Relaxed structures: GaAl3O6

Shear strain was applied to GaAl3O6 between [11-20] and [0001]. The strain is the decrease of the right angle between them, in hundredths of a radian. Only the atoms relaxed in the strained cells.

GaAl3O6 (R3), +1.8% shear strain between [11-20] and [0001], relaxed in PBEsol (VASP):
10
Lattice="2.3768 -4.3519 -1.395 -0.0394 -4.3736 2.79 -2.4556 -4.3954 -1.395" pbc="T T T"
O -0.829 -5.476 -1.567
O 0.849 -7.611 -1.376
O -1.719 -7.632 -0.103
Al -0.104 -11.18 0
Al -0.072 -8.484 0.002
Ga -0.049 -4.704 0
Al -0.013 -1.981 0
O 1.698 -5.449 0.11
O 0.671 -7.609 1.479
O -1.021 -5.477 1.456

GaAl3O6 (R3), +3.6% shear strain between [11-20] and [0001], relaxed in PBEsol (VASP):
10
Lattice="2.3375 -4.3301 -1.395 -0.0787 -4.3736 2.79 -2.4949 -4.4171 -1.395" pbc="T T T"
O -0.881 -5.484 -1.566
O 0.783 -7.605 -1.374
O -1.787 -7.646 -0.102
Al -0.208 -11.18 0
Al -0.144 -8.483 0.003
Ga -0.099 -4.706 -0.001
Al -0.026 -1.981 -0.001
O 1.648 -5.431 0.109
O 0.606 -7.6 1.477
O -1.072 -5.487 1.455

GaAl3O6 (R3), +5.4% shear strain between [11-20] and [0001], relaxed in PBEsol (VASP):
10
Lattice="2.2981 -4.3084 -1.395 -0.1181 -4.3736 2.79 -2.5343 -4.4389 -1.395" pbc="T T T"
O -0.933 -5.493 -1.565
O 0.716 -7.598 -1.372
O -1.855 -7.66 -0.101
Al -0.313 -11.181 -0.001
Al -0.217 -8.48 0.005
Ga -0.148 -4.71 -0.001
Al -0.039 -1.981 -0.001
O 1.598 -5.413 0.108
O 0.541 -7.591 1.474
O -1.122 -5.497 1.454
